Relaxed structures: AlB6As7

In AlB6As7, every Al atom was replaced by Sc or In. Each began in the structure of AlB6As7, and the atoms and the lattice relaxed within its symmetry.

AlB6As7 (R3), relaxed in r2SCAN (VASP):
{"group": "R3", "cell": {"a": 9.199, "c": 8.536}, "sites": [["Al", "3a", 0, 0, 0.041], ["As", "3a", 0, 0, 0.3188], ["As", "9b", 0.0554, 0.7924, 0.9448], ["As", "9b", 0.1395, 0.4277, 0.2946], ["B", "9b", 0.0445, 0.8065, 0.7009], ["B", "9b", 0.1419, 0.4308, 0.0488]]}

AlB6As7 (R3), relaxed in SOGGA (VASP):
{"group": "R3", "cell": {"a": 9.149, "c": 8.496}, "sites": [["Al", "3a", 0, 0, 0.0414], ["As", "3a", 0, 0, 0.3211], ["As", "9b", 0.0563, 0.7914, 0.9435], ["As", "9b", 0.1393, 0.4276, 0.295], ["B", "9b", 0.0445, 0.8068, 0.7002], ["B", "9b", 0.1412, 0.4302, 0.0494]]}

AlB6As7 (R3), relaxed in WC (GPAW):
{"group": "R3", "cell": {"a": 9.179, "c": 8.521}, "sites": [["Al", "3a", 0, 0, 0.0412], ["As", "3a", 0, 0, 0.3204], ["As", "9b", 0.056, 0.7916, 0.944], ["As", "9b", 0.1393, 0.4276, 0.2949], ["B", "9b", 0.0445, 0.8067, 0.7005], ["B", "9b", 0.1415, 0.4305, 0.0492]]}

AlB6As7 (R3), relaxed in SCAN (GPAW):
{"group": "R3", "cell": {"a": 9.179, "c": 8.517}, "sites": [["Al", "3a", 0, 0, 0.041], ["As", "3a", 0, 0, 0.3191], ["As", "9b", 0.0556, 0.7923, 0.9446], ["As", "9b", 0.1394, 0.4276, 0.2947], ["B", "9b", 0.0445, 0.8065, 0.7008], ["B", "9b", 0.142, 0.4309, 0.0488]]}

AlB6As7 (R3), relaxed in PBEsol+D3 (SIESTA):
{"group": "R3", "cell": {"a": 9.201, "c": 8.539}, "sites": [["Al", "3a", 0, 0, 0.0411], ["As", "3a", 0, 0, 0.32], ["As", "9b", 0.0559, 0.7918, 0.9441], ["As", "9b", 0.1393, 0.4276, 0.2949], ["B", "9b", 0.0445, 0.8066, 0.7006], ["B", "9b", 0.1416, 0.4304, 0.0491]]}

ScB6As7 (R3), relaxed in PBEsol (VASP):
{"group": "R3", "cell": {"a": 9.165, "c": 8.794}, "sites": [["As", "3a", 0, 0, 0.3456], ["As", "9b", 0.0606, 0.788, 0.9298], ["As", "9b", 0.1384, 0.4239, 0.2956], ["B", "9b", 0.0476, 0.8057, 0.6929], ["B", "9b", 0.1393, 0.4265, 0.0558], ["Sc", "3a", 0, 0, 0.059]]}

ScB6As7 (R3), relaxed in HSE06 (VASP):
{"group": "R3", "cell": {"a": 9.191, "c": 8.768}, "sites": [["As", "3a", 0, 0, 0.3437], ["As", "9b", 0.0597, 0.6064, 0.5979], ["As", "9b", 0.1384, 0.4246, 0.2957], ["B", "9b", 0.0467, 0.8055, 0.6938], ["B", "9b", 0.1397, 0.428, 0.0552], ["Sc", "3a", 0, 0, 0.0558]]}

InB6As7 (R3), relaxed in PBEsol (VASP):
{"group": "R3", "cell": {"a": 9.262, "c": 8.609}, "sites": [["As", "3a", 0, 0, 0.3323], ["As", "9b", 0.0572, 0.6068, 0.6047], ["As", "9b", 0.1381, 0.4272, 0.2963], ["B", "9b", 0.0436, 0.8054, 0.698], ["B", "9b", 0.1411, 0.431, 0.052], ["In", "3a", 0, 0, 0.0415]]}

InB6As7 (R3), relaxed in SOGGA (VASP):
{"group": "R3", "cell": {"a": 9.23, "c": 8.582}, "sites": [["As", "3a", 0, 0, 0.333], ["As", "9b", 0.0567, 0.6065, 0.6043], ["As", "9b", 0.1381, 0.4271, 0.2965], ["B", "9b", 0.0437, 0.8056, 0.6978], ["B", "9b", 0.1408, 0.4307, 0.0522], ["In", "3a", 0, 0, 0.0418]]}

InB6As7 (R3), relaxed in WC (GPAW):
{"group": "R3", "cell": {"a": 9.262, "c": 8.608}, "sites": [["As", "3a", 0, 0, 0.3321], ["As", "9b", 0.0574, 0.6069, 0.6048], ["As", "9b", 0.1381, 0.4272, 0.2963], ["B", "9b", 0.0436, 0.8054, 0.6981], ["B", "9b", 0.1411, 0.4311, 0.0519], ["In", "3a", 0, 0, 0.0415]]}

InB6As7 (R3), relaxed in SCAN (GPAW):
{"group": "R3", "cell": {"a": 9.267, "c": 8.607}, "sites": [["As", "3a", 0, 0, 0.3307], ["As", "9b", 0.0585, 0.6072, 0.6055], ["As", "9b", 0.1383, 0.4272, 0.2961], ["B", "9b", 0.0438, 0.8051, 0.6984], ["B", "9b", 0.1416, 0.4318, 0.0516], ["In", "3a", 0, 0, 0.0411]]}

InB6As7 (R3), relaxed in HSE06 (VASP):
{"group": "R3", "cell": {"a": 9.259, "c": 8.604}, "sites": [["As", "3a", 0, 0, 0.3316], ["As", "9b", 0.0579, 0.6072, 0.6052], ["As", "9b", 0.1382, 0.4271, 0.2961], ["B", "9b", 0.0435, 0.8052, 0.6983], ["B", "9b", 0.1415, 0.4315, 0.0518], ["In", "3a", 0, 0, 0.0414]]}

InB6As7 (R3), relaxed in PBEsol+D3 (SIESTA):
{"group": "R3", "cell": {"a": 9.29, "c": 8.634}, "sites": [["As", "3a", 0, 0, 0.3321], ["As", "9b", 0.0572, 0.6068, 0.6048], ["As", "9b", 0.138, 0.4271, 0.2964], ["B", "9b", 0.0435, 0.8053, 0.6981], ["B", "9b", 0.1412, 0.431, 0.0519], ["In", "3a", 0, 0, 0.0411]]}

ScB6As7 (R3), held on the lattice of AlB6As7, relaxed in r2SCAN (VASP):
{"group": "R3", "cell": {"a": 9.199, "c": 8.535}, "sites": [["As", "3a", 0, 0, 0.3424], ["As", "9b", 0.0575, 0.6059, 0.6002], ["As", "9b", 0.1385, 0.4255, 0.2964], ["B", "9b", 0.0461, 0.8058, 0.6944], ["B", "9b", 0.1399, 0.429, 0.0537], ["Sc", "3a", 0, 0, 0.0507]]}

ScB6As7 (R3), held on the lattice of AlB6As7, relaxed in PBEsol (VASP):
{"group": "R3", "cell": {"a": 9.177, "c": 8.519}, "sites": [["As", "3a", 0, 0, 0.3444], ["As", "9b", 0.0573, 0.6055, 0.5994], ["As", "9b", 0.1386, 0.4252, 0.2966], ["B", "9b", 0.0465, 0.8062, 0.6935], ["B", "9b", 0.1394, 0.4279, 0.0539], ["Sc", "3a", 0, 0, 0.0525]]}

ScB6As7 (R3), held on the lattice of AlB6As7, relaxed in HSE06 (VASP):
{"group": "R3", "cell": {"a": 9.167, "c": 8.508}, "sites": [["As", "3a", 0, 0, 0.3433], ["As", "9b", 0.0569, 0.6057, 0.5999], ["As", "9b", 0.1385, 0.4254, 0.2965], ["B", "9b", 0.046, 0.806, 0.694], ["B", "9b", 0.1397, 0.4288, 0.0539], ["Sc", "3a", 0, 0, 0.0509]]}
